Monoclinic InGa4PN3Sb from first principles

This crystal was built from InGa4P4Sb (Imm2; itself made from GaP by substitution) by replacing 75% of the P by N in an ordered pattern.

Structure relaxed by r2SCAN in the program VASP. Relaxed separately: the machine-learned potential PET-OMat-S.

Computing times, on virtual CPUs of a shared Intel Xeon server
Method | k-points | One run
r2SCAN (VASP) | 8×8×8 | 2.9 min on 12 CPUs
HSE06 (VASP) | 5×5×5 | 2.9 h on 16 CPUs
PET-OMat-S | n/a | under 1 s on 1 CPU
One run is the wall time to compute the 10-atom cell from scratch, at fixed geometry with those k-points, plus any analysis of its bands, orbitals and charges, which differs between methods.

The formation energy's elemental references include orthorhombic P. The density of states is a broadened average over interpolated bands, and can be 20% or more from the value at the Fermi level itself.

Formation energy (eV/atom): r2SCAN gives −0.215, PET-OMat-S gives −0.116
Volume per atom (Å³): r2SCAN gives 16.62, PET-OMat-S gives 17.12
Bulk modulus (GPa): PET-OMat-S gives 75
Density of states within 0.4 eV of E_F (states/eV per atom): r2SCAN gives 0.14

It has no band gap in r2SCAN.

At 0 K, PET-OMat-S finds no imaginary vibration in a supercell of 80 atoms.

data_InGa4PN3Sb
_symmetry_space_group_name_H-M 'Cm'
_symmetry_Int_Tables_number 8
_cell_length_a 20.203
_cell_length_b 3.273
_cell_length_c 5.169
_cell_angle_alpha 90
_cell_angle_beta 103.5
_cell_angle_gamma 90
loop_
_atom_site_label
_atom_site_fract_x
_atom_site_fract_y
_atom_site_fract_z
N1 0.1265 0 0.8881
N2 0.6997 0 0.4579
P1 0.2905 0 0.0426
N3 0.874 0 0.6088
Ga1 0.6345 0 0.6911
Ga2 0.1931 0 0.229
Ga3 0.791 0 0.7247
Ga4 0.38 0 0.4173
In1 0.0039 0 0.8515
Sb1 0.5067 0 0.339